Relaxed structures: ZnSe

In ZnSe, a fraction x of the Zn atoms was replaced by Mg. Every composition used one cell of 8 atoms with 4 of these sites, and the atoms and the lattice relaxed.

MgZnSe2 (P-4m2), relaxed in PBE (VASP):
{"group": "P-4m2", "cell": {"a": 4.141, "c": 5.887}, "sites": [["Mg", "1a", 0, 0, 0], ["Se", "2g", 0, 0.5, 0.7385], ["Zn", "1c", 0.5, 0.5, 0.5]]}
